Relaxed structures: NaScO2

Biaxial strain was applied to NaScO2 in the (0001) plane. Positive strain is tensile. The atoms and the rest of the lattice relaxed, so that the only stress is the imposed one.

NaScO2 (R-3m), +4.5% biaxial strain in the (0001) plane, relaxed in PBEsol (VASP):
{"group": "R-3m", "cell": {"a": 3.292, "c": 15.888}, "sites": [["Na", "3b", 0, 0, 0.5], ["O", "6c", 0, 0, 0.2669], ["Sc", "3a", 0, 0, 0]]}

NaScO2 (R-3m), +4.5% biaxial strain in the (0001) plane, other dimensions held, relaxed in PBEsol (VASP):
{"group": "R-3m", "cell": {"a": 3.292, "c": 16.226}, "sites": [["Na", "3b", 0, 0, 0.5], ["O", "6c", 0, 0, 0.2677], ["Sc", "3a", 0, 0, 0]]}
